Relaxed structures: TaNbW2

The amount of Zr in TaNbW2 was varied, by putting it in place of one Ta atom in cells of 32 and 16 atoms. In each cell the atoms and the lattice relaxed.

TaNbW2 (F-43m), relaxed in r2SCAN (our DFT code):
{"group": "F-43m", "cell": {"a": 6.447}, "sites": [["Nb", "4c", 0.25, 0.25, 0.25], ["Ta", "4a", 0, 0, 0], ["W", "4b", 0, 0, 0.5], ["W", "4d", 0.25, 0.25, 0.75]]}

TaNbW2 (F-43m), relaxed in LDA (GPAW):
{"group": "F-43m", "cell": {"a": 6.358}, "sites": [["Nb", "4c", 0.25, 0.25, 0.25], ["Ta", "4a", 0, 0, 0], ["W", "4b", 0, 0, 0.5], ["W", "4d", 0.25, 0.25, 0.75]]}

TaNbW2 (F-43m), relaxed in r2SCAN-L (VASP):
{"group": "F-43m", "cell": {"a": 6.471}, "sites": [["Nb", "4c", 0.25, 0.25, 0.25], ["Ta", "4a", 0, 0, 0], ["W", "4b", 0, 0, 0.5], ["W", "4d", 0.25, 0.25, 0.75]]}

TaNbW2 (F-43m), relaxed in r2SCAN+SOC (our DFT code):
{"group": "F-43m", "cell": {"a": 6.447}, "sites": [["Nb", "4c", 0.25, 0.25, 0.25], ["Ta", "4a", 0, 0, 0], ["W", "4b", 0, 0, 0.5], ["W", "4d", 0.25, 0.25, 0.75]]}

TaNbW2 (F-43m), relaxed in HISS (our DFT code):
{"group": "F-43m", "cell": {"a": 6.43}, "sites": [["Nb", "4c", 0.25, 0.25, 0.25], ["Ta", "4a", 0, 0, 0], ["W", "4b", 0, 0, 0.5], ["W", "4d", 0.25, 0.25, 0.75]]}

TaNbW2 (F-43m), relaxed in HSE06 (our DFT code):
{"group": "F-43m", "cell": {"a": 6.436}, "sites": [["Nb", "4c", 0.25, 0.25, 0.25], ["Ta", "4a", 0, 0, 0], ["W", "4b", 0, 0, 0.5], ["W", "4d", 0.25, 0.25, 0.75]]}

Zr substituting for Ta in TaNbW2 (F-43m), 12.5% Zr, relaxed in r2SCAN (our DFT code):
{"group": "F-43m", "cell": {"a": 12.917}, "sites": [["Nb", "16e", 0.1247, 0.1247, 0.6247], ["Nb", "16e", 0.1258, 0.1258, 0.1258], ["Ta", "4b", 0, 0, 0.5], ["Ta", "24g", 0.0001, 0.25, 0.25], ["W", "4c", 0.25, 0.25, 0.25], ["W", "4d", 0.25, 0.25, 0.75], ["W", "16e", 0.1247, 0.1247, 0.3753], ["W", "16e", 0.1267, 0.1267, 0.8733], ["W", "24f", 0, 0, 0.2507], ["Zr", "4a", 0, 0, 0]]}

Zr substituting for Ta in TaNbW2 (F-43m), 12.5% Zr, relaxed in PBEsol (our DFT code):
{"group": "F-43m", "cell": {"a": 12.839}, "sites": [["Nb", "16e", 0.1248, 0.1248, 0.6248], ["Nb", "16e", 0.1257, 0.1257, 0.1257], ["Ta", "4b", 0, 0, 0.5], ["Ta", "24g", 0.0001, 0.25, 0.25], ["W", "4c", 0.25, 0.25, 0.25], ["W", "4d", 0.25, 0.25, 0.75], ["W", "16e", 0.1248, 0.1248, 0.3752], ["W", "16e", 0.1265, 0.1265, 0.8735], ["W", "24f", 0, 0, 0.2507], ["Zr", "4a", 0, 0, 0]]}

Zr substituting for Ta in TaNbW2 (F-43m), 12.5% Zr, relaxed in r2SCAN-L (VASP):
{"group": "F-43m", "cell": {"a": 12.964}, "sites": [["Nb", "16e", 0.1247, 0.1247, 0.6247], ["Nb", "16e", 0.1258, 0.1258, 0.1258], ["Ta", "4b", 0, 0, 0.5], ["Ta", "24g", 0.0001, 0.25, 0.25], ["W", "4c", 0.25, 0.25, 0.25], ["W", "4d", 0.25, 0.25, 0.75], ["W", "16e", 0.1247, 0.1247, 0.3753], ["W", "16e", 0.1266, 0.1266, 0.8734], ["W", "24f", 0, 0, 0.2506], ["Zr", "4a", 0, 0, 0]]}

Zr substituting for Ta in TaNbW2 (F-43m), 12.5% Zr, relaxed in r2SCAN+SOC (our DFT code):
{"group": "F-43m", "cell": {"a": 12.918}, "sites": [["Nb", "16e", 0.1247, 0.1247, 0.6247], ["Nb", "16e", 0.1257, 0.1257, 0.1257], ["Ta", "4b", 0, 0, 0.5], ["Ta", "24g", 0.0001, 0.25, 0.25], ["W", "4c", 0.25, 0.25, 0.25], ["W", "4d", 0.25, 0.25, 0.75], ["W", "16e", 0.1248, 0.1248, 0.3752], ["W", "16e", 0.1267, 0.1267, 0.8733], ["W", "24f", 0, 0, 0.2507], ["Zr", "4a", 0, 0, 0]]}

Zr substituting for Ta in TaNbW2 (F-43m), 12.5% Zr, relaxed in HISS (our DFT code):
{"group": "F-43m", "cell": {"a": 12.883}, "sites": [["Nb", "16e", 0.1246, 0.1246, 0.6246], ["Nb", "16e", 0.1257, 0.1257, 0.1257], ["Ta", "4b", 0, 0, 0.5], ["Ta", "24g", 0.0002, 0.25, 0.25], ["W", "4c", 0.25, 0.25, 0.25], ["W", "4d", 0.25, 0.25, 0.75], ["W", "16e", 0.1247, 0.1247, 0.3753], ["W", "16e", 0.1268, 0.1268, 0.8732], ["W", "24f", 0, 0, 0.2504], ["Zr", "4a", 0, 0, 0]]}

Zr substituting for Ta in TaNbW2 (F-43m), 12.5% Zr, relaxed in HSE06 (our DFT code):
{"group": "F-43m", "cell": {"a": 12.889}, "sites": [["Nb", "16e", 0.1247, 0.1247, 0.6247], ["Nb", "16e", 0.1258, 0.1258, 0.1258], ["Ta", "4b", 0, 0, 0.5], ["Ta", "24g", 0.0001, 0.25, 0.25], ["W", "4c", 0.25, 0.25, 0.25], ["W", "4d", 0.25, 0.25, 0.75], ["W", "16e", 0.1247, 0.1247, 0.3753], ["W", "16e", 0.1267, 0.1267, 0.8733], ["W", "24f", 0, 0, 0.2505], ["Zr", "4a", 0, 0, 0]]}

Zr substituting for Ta in TaNbW2 (F-43m), 25% Zr, relaxed in r2SCAN (our DFT code):
{"group": "P-43m", "cell": {"a": 6.469}, "sites": [["Nb", "4e", 0.251, 0.251, 0.749], ["Ta", "3c", 0, 0.5, 0.5], ["W", "1b", 0.5, 0.5, 0.5], ["W", "3d", 0, 0, 0.5], ["W", "4e", 0.2526, 0.2526, 0.2526], ["Zr", "1a", 0, 0, 0]]}

Zr substituting for Ta in TaNbW2 (F-43m), 25% Zr, relaxed in PBEsol (our DFT code):
{"group": "P-43m", "cell": {"a": 6.43}, "sites": [["Nb", "4e", 0.251, 0.251, 0.749], ["Ta", "3c", 0, 0.5, 0.5], ["W", "1b", 0.5, 0.5, 0.5], ["W", "3d", 0, 0, 0.5], ["W", "4e", 0.2523, 0.2523, 0.2523], ["Zr", "1a", 0, 0, 0]]}

Zr substituting for Ta in TaNbW2 (F-43m), 25% Zr, relaxed in LDA (GPAW):
{"group": "P-43m", "cell": {"a": 6.378}, "sites": [["Nb", "4e", 0.2509, 0.2509, 0.7491], ["Ta", "3c", 0, 0.5, 0.5], ["W", "1b", 0.5, 0.5, 0.5], ["W", "3d", 0, 0, 0.5], ["W", "4e", 0.2523, 0.2523, 0.2523], ["Zr", "1a", 0, 0, 0]]}

Zr substituting for Ta in TaNbW2 (F-43m), 25% Zr, relaxed in r2SCAN-L (VASP):
{"group": "P-43m", "cell": {"a": 6.493}, "sites": [["Nb", "4e", 0.2511, 0.2511, 0.7489], ["Ta", "3c", 0, 0.5, 0.5], ["W", "1b", 0.5, 0.5, 0.5], ["W", "3d", 0, 0, 0.5], ["W", "4e", 0.2525, 0.2525, 0.2525], ["Zr", "1a", 0, 0, 0]]}

Zr substituting for Ta in TaNbW2 (F-43m), 25% Zr, relaxed in r2SCAN+SOC (our DFT code):
{"group": "P-43m", "cell": {"a": 6.47}, "sites": [["Nb", "4e", 0.251, 0.251, 0.749], ["Ta", "3c", 0, 0.5, 0.5], ["W", "1b", 0.5, 0.5, 0.5], ["W", "3d", 0, 0, 0.5], ["W", "4e", 0.2528, 0.2528, 0.2528], ["Zr", "1a", 0, 0, 0]]}

Zr substituting for Ta in TaNbW2 (F-43m), 25% Zr, relaxed in HISS (our DFT code):
{"group": "P-43m", "cell": {"a": 6.451}, "sites": [["Nb", "4e", 0.2511, 0.2511, 0.7489], ["Ta", "3c", 0, 0.5, 0.5], ["W", "1b", 0.5, 0.5, 0.5], ["W", "3d", 0, 0, 0.5], ["W", "4e", 0.2527, 0.2527, 0.2527], ["Zr", "1a", 0, 0, 0]]}

Zr substituting for Ta in TaNbW2 (F-43m), 25% Zr, relaxed in HSE06 (our DFT code):
{"group": "P-43m", "cell": {"a": 6.455}, "sites": [["Nb", "4e", 0.251, 0.251, 0.749], ["Ta", "3c", 0, 0.5, 0.5], ["W", "1b", 0.5, 0.5, 0.5], ["W", "3d", 0, 0, 0.5], ["W", "4e", 0.2525, 0.2525, 0.2525], ["Zr", "1a", 0, 0, 0]]}
